Relaxed structures: NiAs2

A uniaxial stress strained NiAs2 along [010]. Positive strain is tensile. The atoms and the rest of the lattice relaxed, so that the only stress is the imposed one.

NiAs2 (Pnnm), relaxed in PBEsol (VASP):
{"group": "Pnnm", "cell": {"a": 4.728, "b": 5.753, "c": 3.527}, "sites": [["As", "4g", 0.2064, 0.3676, 0], ["Ni", "2a", 0, 0, 0]]}

NiAs2 (Pnnm), +1.2% uniaxial strain along [010], relaxed in PBEsol (VASP):
{"group": "Pnnm", "cell": {"a": 4.709, "b": 5.823, "c": 3.521}, "sites": [["As", "4g", 0.2055, 0.3666, 0], ["Ni", "2a", 0, 0, 0]]}

NiAs2 (Pnnm), +2.4% uniaxial strain along [010], relaxed in PBEsol (VASP):
{"group": "Pnnm", "cell": {"a": 4.687, "b": 5.892, "c": 3.517}, "sites": [["As", "4g", 0.2048, 0.3658, 0], ["Ni", "2a", 0, 0, 0]]}

NiAs2 (Pnnm), +3.6% uniaxial strain along [010], relaxed in PBEsol (VASP):
{"group": "Pnnm", "cell": {"a": 4.663, "b": 5.961, "c": 3.517}, "sites": [["As", "4g", 0.2043, 0.3651, 0], ["Ni", "2a", 0, 0, 0]]}

NiAs2 (Pnnm), +3.6% uniaxial strain along [010], relaxed in r2SCAN (VASP):
{"group": "Pnnm", "cell": {"a": 4.718, "b": 5.978, "c": 3.531}, "sites": [["As", "4g", 0.2019, 0.3685, 0], ["Ni", "2a", 0, 0, 0]]}

NiAs2 (Pnnm), +3.6% uniaxial strain along [010], other dimensions held, relaxed in PBEsol (VASP):
{"group": "Pnnm", "cell": {"a": 4.729, "b": 5.961, "c": 3.526}, "sites": [["As", "4g", 0.204, 0.3661, 0], ["Ni", "2a", 0, 0, 0]]}
